Relaxed structures: Cs2CuNbSe4

The amount of Zn in Cs2CuNbSe4 was varied, by putting it in place of one Cu atom in cells of 48 and 32 atoms. In each cell the atoms and the lattice relaxed.

Zn substituting for Cu in Cs2CuNbSe4 (Fddd), 16.7% Zn, spin-polarized, relaxed in PBEsol:
{"group": "F222", "cell": {"a": 14.334, "b": 17.424, "c": 25.175}, "sites": [["Cs", "8g", 0, 0, 0.3216], ["Cs", "8h", 0.25, 0.25, 0.0718], ["Cs", "16k", 0.0008, 0.1673, 0.8209], ["Cs", "16k", 0.2472, 0.0826, 0.9284], ["Cu", "4d", 0.25, 0.25, 0.75], ["Cu", "8f", 0, 0.1615, 0.5], ["Cu", "8i", 0.25, 0.0834, 0.25], ["Nb", "4b", 0, 0, 0.5], ["Nb", "4c", 0.25, 0.25, 0.25], ["Nb", "8f", 0, 0.1772, 0], ["Nb", "8i", 0.25, 0.0831, 0.75], ["Se", "16k", 0.0937, 0.0879, 0.0532], ["Se", "16k", 0.097, 0.0809, 0.4454], ["Se", "16k", 0.0971, 0.244, 0.5551], ["Se", "16k", 0.154, 0.0006, 0.8041], ["Se", "16k", 0.1542, 0.1676, 0.3043], ["Se", "16k", 0.1547, 0.1657, 0.6956], ["Zn", "4a", 0, 0, 0]]}

Zn substituting for Cu in Cs2CuNbSe4 (Fddd), 25% Zn, spin-polarized, relaxed in PBEsol:
32
Lattice="2.9219 -7.1439 0.0001 8.7658 7.144 0.0001 -2.9217 -0.0002 12.5843" pbc="T T T"
Cu 5.844 0 0.002
Nb 8.766 0.002 0.004
Se 4.364 -1.372 1.36
Se 1.48 1.368 1.359
Se 7.32 1.369 1.368
Se 7.289 5.777 1.366
Cs 1.468 -3.577 1.787
Cs 4.376 3.577 1.788
Cs 2.923 0 4.483
Cs 8.766 0.001 4.486
Se 2.967 -4.969 4.9
Se 5.8 -2.174 4.901
Se 0.055 -2.217 4.953
Se 5.788 2.218 4.954
Nb 1.595 -3.574 6.292
Cu 4.383 -3.572 6.29
Nb 4.249 3.574 6.293
Zn 7.305 3.573 6.296
Se 8.823 2.214 7.633
Se 5.787 4.931 7.634
Se 2.968 -2.176 7.681
Se 2.876 2.177 7.682
Cs 0.006 -0.022 8.097
Cs 5.837 0.023 8.1
Cs 1.47 -3.569 10.796
Cs 4.375 3.568 10.799
Se -1.447 -1.372 11.217
Se 4.403 -1.366 11.224
Se 1.445 1.365 11.219
Se 7.288 1.371 11.223
Cu -2.922 -0.001 12.582
Nb 0 -0.003 12.58
